Relaxed structures: ZrRhPdAg

Superlattices of ZrRhPdAg and HfRhPdAg were built with (100) interfaces. Each has n planes of Zr and then n of Hf, and n was varied. Indices refer to the conventional cell of the ordered crystal (Pmmm). On the tetragonal axes of the simpler crystal in which Ag and Zr aren't told apart, (100) is of the type {001}. Each stands free: its atoms and lattice relaxed, so the two kinds of layer share one in-plane lattice. The two pure crystals are given unstrained, in the same structure.

ZrRhPdAg (Pmmm), relaxed in SOGGA (VASP):
{"group": "Pmmm", "cell": {"a": 3.714, "b": 4.005, "c": 4.228}, "sites": [["Ag", "1g", 0, 0.5, 0.5], ["Pd", "1d", 0.5, 0, 0.5], ["Rh", "1f", 0.5, 0.5, 0], ["Zr", "1a", 0, 0, 0]]}

ZrRhPdAg (Pmmm), relaxed in SCAN (VASP):
{"group": "Pmmm", "cell": {"a": 3.716, "b": 4.036, "c": 4.29}, "sites": [["Ag", "1g", 0, 0.5, 0.5], ["Pd", "1d", 0.5, 0, 0.5], ["Rh", "1f", 0.5, 0.5, 0], ["Zr", "1a", 0, 0, 0]]}

HfZrRh2Pd2Ag2 (Pmmm), 1 + 1 superlattice, relaxed in PBEsol (VASP):
{"group": "Pmmm", "cell": {"a": 4.01, "b": 4.24, "c": 7.42}, "sites": [["Ag", "1f", 0.5, 0.5, 0], ["Ag", "1h", 0.5, 0.5, 0.5], ["Hf", "1a", 0, 0, 0], ["Pd", "2r", 0, 0.5, 0.2485], ["Rh", "2s", 0.5, 0, 0.2481], ["Zr", "1c", 0, 0, 0.5]]}

HfZrRh2Pd2Ag2 (Pmmm), 1 + 1 superlattice, relaxed in SOGGA (VASP):
{"group": "Pmmm", "cell": {"a": 3.996, "b": 4.22, "c": 7.406}, "sites": [["Ag", "1f", 0.5, 0.5, 0], ["Ag", "1h", 0.5, 0.5, 0.5], ["Hf", "1a", 0, 0, 0], ["Pd", "2r", 0, 0.5, 0.2486], ["Rh", "2s", 0.5, 0, 0.2483], ["Zr", "1c", 0, 0, 0.5]]}

HfZrRh2Pd2Ag2 (Pmmm), 1 + 1 superlattice, relaxed in SCAN (VASP):
{"group": "Pmmm", "cell": {"a": 4.02, "b": 4.276, "c": 7.4}, "sites": [["Ag", "1f", 0.5, 0.5, 0], ["Ag", "1h", 0.5, 0.5, 0.5], ["Hf", "1a", 0, 0, 0], ["Pd", "2r", 0, 0.5, 0.2475], ["Rh", "2s", 0.5, 0, 0.2464], ["Zr", "1c", 0, 0, 0.5]]}

HfZrRh2Pd2Ag2 (Pmmm), 2 + 2 superlattice, relaxed in r2SCAN (VASP):
{"group": "Pmmm", "cell": {"a": 4.031, "b": 4.312, "c": 14.868}, "sites": [["Ag", "2t", 0.5, 0.5, 0.124], ["Ag", "2t", 0.5, 0.5, 0.374], ["Hf", "2q", 0, 0, 0.1244], ["Pd", "1e", 0, 0.5, 0], ["Pd", "1g", 0, 0.5, 0.5], ["Pd", "2r", 0, 0.5, 0.2481], ["Rh", "1b", 0.5, 0, 0], ["Rh", "1d", 0.5, 0, 0.5], ["Rh", "2s", 0.5, 0, 0.2481], ["Zr", "2q", 0, 0, 0.3744]]}

HfZrRh2Pd2Ag2 (Pmmm), 2 + 2 superlattice, relaxed in PBEsol (VASP):
{"group": "Pmmm", "cell": {"a": 3.993, "b": 4.252, "c": 14.86}, "sites": [["Ag", "2t", 0.5, 0.5, 0.1242], ["Ag", "2t", 0.5, 0.5, 0.3742], ["Hf", "2q", 0, 0, 0.1245], ["Pd", "1e", 0, 0.5, 0], ["Pd", "1g", 0, 0.5, 0.5], ["Pd", "2r", 0, 0.5, 0.2484], ["Rh", "1b", 0.5, 0, 0], ["Rh", "1d", 0.5, 0, 0.5], ["Rh", "2s", 0.5, 0, 0.2485], ["Zr", "2q", 0, 0, 0.3745]]}

HfZrRh2Pd2Ag2 (Pmmm), 2 + 2 superlattice, relaxed in SOGGA (VASP):
{"group": "Pmmm", "cell": {"a": 3.98, "b": 4.231, "c": 14.831}, "sites": [["Ag", "2t", 0.5, 0.5, 0.1242], ["Ag", "2t", 0.5, 0.5, 0.3742], ["Hf", "2q", 0, 0, 0.1245], ["Pd", "1e", 0, 0.5, 0], ["Pd", "1g", 0, 0.5, 0.5], ["Pd", "2r", 0, 0.5, 0.2485], ["Rh", "1b", 0.5, 0, 0], ["Rh", "1d", 0.5, 0, 0.5], ["Rh", "2s", 0.5, 0, 0.2486], ["Zr", "2q", 0, 0, 0.3746]]}

HfRhPdAg (Pmmm), relaxed in PBEsol (VASP):
{"group": "Pmmm", "cell": {"a": 3.699, "b": 4.0, "c": 4.232}, "sites": [["Ag", "1g", 0, 0.5, 0.5], ["Hf", "1a", 0, 0, 0], ["Pd", "1d", 0.5, 0, 0.5], ["Rh", "1f", 0.5, 0.5, 0]]}

HfRhPdAg (Pmmm), relaxed in SOGGA (VASP):
{"group": "Pmmm", "cell": {"a": 3.692, "b": 3.988, "c": 4.213}, "sites": [["Ag", "1g", 0, 0.5, 0.5], ["Hf", "1a", 0, 0, 0], ["Pd", "1d", 0.5, 0, 0.5], ["Rh", "1f", 0.5, 0.5, 0]]}

HfRhPdAg (Pmmm), relaxed in SCAN (VASP):
{"group": "Pmmm", "cell": {"a": 3.678, "b": 4.009, "c": 4.265}, "sites": [["Ag", "1g", 0, 0.5, 0.5], ["Hf", "1a", 0, 0, 0], ["Pd", "1d", 0.5, 0, 0.5], ["Rh", "1f", 0.5, 0.5, 0]]}
